Relaxed structures: Y2AgSn

In Y2AgSn, every Y atom was replaced by Ca or Sc. Each began in the structure of Y2AgSn, and the atoms and the lattice relaxed within its symmetry.

Y2AgSn (Fm-3m), relaxed in PBEsol (VASP):
{"group": "Fm-3m", "cell": {"a": 7.29}, "sites": [["Ag", "4a", 0, 0, 0], ["Sn", "4b", 0, 0, 0.5], ["Y", "8c", 0.25, 0.25, 0.25]]}

Y2AgSn (Fm-3m), relaxed in LDA (GPAW):
{"group": "Fm-3m", "cell": {"a": 7.203}, "sites": [["Ag", "4a", 0, 0, 0], ["Sn", "4b", 0, 0, 0.5], ["Y", "8c", 0.25, 0.25, 0.25]]}

Y2AgSn (Fm-3m), relaxed in TPSS (VASP):
{"group": "Fm-3m", "cell": {"a": 7.357}, "sites": [["Ag", "4a", 0, 0, 0], ["Sn", "4b", 0, 0, 0.5], ["Y", "8c", 0.25, 0.25, 0.25]]}

Y2AgSn (Fm-3m), relaxed in r2SCAN-L (VASP):
{"group": "Fm-3m", "cell": {"a": 7.382}, "sites": [["Ag", "4a", 0, 0, 0], ["Sn", "4b", 0, 0, 0.5], ["Y", "8c", 0.25, 0.25, 0.25]]}

Y2AgSn (Fm-3m), relaxed in HSE06 (VASP):
{"group": "Fm-3m", "cell": {"a": 7.378}, "sites": [["Ag", "4a", 0, 0, 0], ["Sn", "4b", 0, 0, 0.5], ["Y", "8c", 0.25, 0.25, 0.25]]}

Y2AgSn (Fm-3m), relaxed in vdW-DF-cx (SIESTA):
{"group": "Fm-3m", "cell": {"a": 7.305}, "sites": [["Ag", "4a", 0, 0, 0], ["Sn", "4b", 0, 0, 0.5], ["Y", "8c", 0.25, 0.25, 0.25]]}

Ca2AgSn (Fm-3m), relaxed in r2SCAN (VASP):
{"group": "Fm-3m", "cell": {"a": 7.522}, "sites": [["Ag", "4a", 0, 0, 0], ["Ca", "8c", 0.25, 0.25, 0.25], ["Sn", "4b", 0, 0, 0.5]]}

Ca2AgSn (Fm-3m), relaxed in PBEsol (VASP):
{"group": "Fm-3m", "cell": {"a": 7.429}, "sites": [["Ag", "4a", 0, 0, 0], ["Ca", "8c", 0.25, 0.25, 0.25], ["Sn", "4b", 0, 0, 0.5]]}

Ca2AgSn (Fm-3m), relaxed in LDA (GPAW):
{"group": "Fm-3m", "cell": {"a": 7.311}, "sites": [["Ag", "4a", 0, 0, 0], ["Ca", "8c", 0.25, 0.25, 0.25], ["Sn", "4b", 0, 0, 0.5]]}

Ca2AgSn (Fm-3m), relaxed in TPSS (VASP):
{"group": "Fm-3m", "cell": {"a": 7.528}, "sites": [["Ag", "4a", 0, 0, 0], ["Ca", "8c", 0.25, 0.25, 0.25], ["Sn", "4b", 0, 0, 0.5]]}

Ca2AgSn (Fm-3m), relaxed in r2SCAN-L (VASP):
{"group": "Fm-3m", "cell": {"a": 7.513}, "sites": [["Ag", "4a", 0, 0, 0], ["Ca", "8c", 0.25, 0.25, 0.25], ["Sn", "4b", 0, 0, 0.5]]}

Ca2AgSn (Fm-3m), relaxed in HSE06 (VASP):
{"group": "Fm-3m", "cell": {"a": 7.559}, "sites": [["Ag", "4a", 0, 0, 0], ["Ca", "8c", 0.25, 0.25, 0.25], ["Sn", "4b", 0, 0, 0.5]]}

Ca2AgSn (Fm-3m), relaxed in vdW-DF-cx (SIESTA):
{"group": "Fm-3m", "cell": {"a": 7.452}, "sites": [["Ag", "4a", 0, 0, 0], ["Ca", "8c", 0.25, 0.25, 0.25], ["Sn", "4b", 0, 0, 0.5]]}

Sc2AgSn (Fm-3m), relaxed in PBEsol (VASP):
{"group": "Fm-3m", "cell": {"a": 6.895}, "sites": [["Ag", "4a", 0, 0, 0], ["Sc", "8c", 0.25, 0.25, 0.25], ["Sn", "4b", 0, 0, 0.5]]}

Sc2AgSn (Fm-3m), relaxed in LDA (GPAW):
{"group": "Fm-3m", "cell": {"a": 6.805}, "sites": [["Ag", "4a", 0, 0, 0], ["Sc", "8c", 0.25, 0.25, 0.25], ["Sn", "4b", 0, 0, 0.5]]}

Sc2AgSn (Fm-3m), relaxed in TPSS (VASP):
{"group": "Fm-3m", "cell": {"a": 6.947}, "sites": [["Ag", "4a", 0, 0, 0], ["Sc", "8c", 0.25, 0.25, 0.25], ["Sn", "4b", 0, 0, 0.5]]}

Sc2AgSn (Fm-3m), relaxed in r2SCAN-L (VASP):
{"group": "Fm-3m", "cell": {"a": 6.968}, "sites": [["Ag", "4a", 0, 0, 0], ["Sc", "8c", 0.25, 0.25, 0.25], ["Sn", "4b", 0, 0, 0.5]]}

Sc2AgSn (Fm-3m), relaxed in HSE06 (VASP):
{"group": "Fm-3m", "cell": {"a": 6.973}, "sites": [["Ag", "4a", 0, 0, 0], ["Sc", "8c", 0.25, 0.25, 0.25], ["Sn", "4b", 0, 0, 0.5]]}

Sc2AgSn (Fm-3m), relaxed in vdW-DF-cx (SIESTA):
{"group": "Fm-3m", "cell": {"a": 6.918}, "sites": [["Ag", "4a", 0, 0, 0], ["Sc", "8c", 0.25, 0.25, 0.25], ["Sn", "4b", 0, 0, 0.5]]}

Sc2AgSn (Fm-3m), held on the lattice of Y2AgSn, relaxed in r2SCAN (VASP):
{"group": "Fm-3m", "cell": {"a": 7.382}, "sites": [["Ag", "4a", 0, 0, 0], ["Sc", "8c", 0.25, 0.25, 0.25], ["Sn", "4b", 0, 0, 0.5]]}

Sc2AgSn (Fm-3m), held on the lattice of Y2AgSn, relaxed in PBEsol (VASP):
{"group": "Fm-3m", "cell": {"a": 7.289}, "sites": [["Ag", "4a", 0, 0, 0], ["Sc", "8c", 0.25, 0.25, 0.25], ["Sn", "4b", 0, 0, 0.5]]}

Sc2AgSn (Fm-3m), held on the lattice of Y2AgSn, relaxed in LDA (GPAW):
{"group": "Fm-3m", "cell": {"a": 7.204}, "sites": [["Ag", "4a", 0, 0, 0], ["Sc", "8c", 0.25, 0.25, 0.25], ["Sn", "4b", 0, 0, 0.5]]}

Sc2AgSn (Fm-3m), held on the lattice of Y2AgSn, relaxed in TPSS (VASP):
{"group": "Fm-3m", "cell": {"a": 7.357}, "sites": [["Ag", "4a", 0, 0, 0], ["Sc", "8c", 0.25, 0.25, 0.25], ["Sn", "4b", 0, 0, 0.5]]}

Sc2AgSn (Fm-3m), held on the lattice of Y2AgSn, relaxed in r2SCAN-L (VASP):
{"group": "Fm-3m", "cell": {"a": 7.382}, "sites": [["Ag", "4a", 0, 0, 0], ["Sc", "8c", 0.25, 0.25, 0.25], ["Sn", "4b", 0, 0, 0.5]]}

Sc2AgSn (Fm-3m), held on the lattice of Y2AgSn, relaxed in HSE06 (VASP):
{"group": "Fm-3m", "cell": {"a": 7.377}, "sites": [["Ag", "4a", 0, 0, 0], ["Sc", "8c", 0.25, 0.25, 0.25], ["Sn", "4b", 0, 0, 0.5]]}

Sc2AgSn (Fm-3m), held on the lattice of Y2AgSn, relaxed in vdW-DF-cx (SIESTA):
{"group": "Fm-3m", "cell": {"a": 7.305}, "sites": [["Ag", "4a", 0, 0, 0], ["Sc", "8c", 0.25, 0.25, 0.25], ["Sn", "4b", 0, 0, 0.5]]}
